Computed properties of Li4Si2Se5S (Cm)

This crystal was derived from Ag2SiS3 (Cmc21) by replacing Ag by Li, then replacing 83.3% of the S by Se in an ordered pattern.

The geometry is from PBEsol (VASP, 520 eV cutoff) under symmetry constraints. Single-point runs followed with the hybrid HSE06 (VASP). Values from the machine-learned potential PET-OMAD-S follow a separate relaxation.

Computing times, on virtual CPUs of a shared Intel Xeon server
Method | k-points | One run
PBEsol (VASP) | 4×4×4 | not given
r2SCAN (GPAW) | 4×4×4 | 2.6 min on 2 CPUs
HSE06 (VASP) | 3×3×3 | not given
PET-OMAD-S | n/a | under 1 s on 1 CPU
One run is the wall time to compute the 12-atom cell from scratch, at fixed geometry with those k-points, plus any analysis of its bands, orbitals and charges, which differs between methods. Semilocal runs correct the energies, forces and stresses of HSE06 (VASP) for a coarse k-mesh, and a single run's time leaves them out.

The formation energy's elemental references include the S8 molecule. The HSE06 k-mesh is coarse, which can put its gap about 0.05 eV off.

Property | PBEsol | HSE06 | PET-OMAD-S
Band gap (eV) | 2.17 | 3.20 | n/a
Formation energy (eV/atom) | −0.887 | n/a | −0.891
Volume per atom (Å³) | 22.03 | n/a | 21.99
Mean static permittivity | 7.7 | n/a | n/a
Bulk modulus (GPa) | 33 | n/a | 32
Harmonic-mean hole mass (m_e) | 1.03 | 1.01 | n/a

In PBEsol the gap is indirect; the valence edge is mainly Se p; the conduction edge is mainly Si s and Se p.

At 0 K, PBEsol finds no imaginary vibration at the zone centre. Its PBEsol energy of mixing from Li2SiS3 and Li2SiSe3 in the Cmc21 structure is +5 meV/atom.

The crystal is monoclinic (Cm). Its primitive cell in extended XYZ format, in Å:
12
Lattice="6.1088 -3.5262 -0.0335 6.1088 3.5262 0.0335 0 0.0596 6.1377" pbc="T T T"
Si 6.109 -1.066 2.92
Si 6.109 1.199 6.092
Se 6.109 -0.987 5.287
Se 8.004 -2.105 2.38
Se 4.228 2.219 5.488
Se 4.214 -2.105 2.38
Se 7.99 2.219 5.488
S 6.109 1.006 2.184
Li 2.02 1.131 6.064
Li 10.301 -1.077 2.927
Li 10.198 1.131 6.064
Li 1.917 -1.077 2.927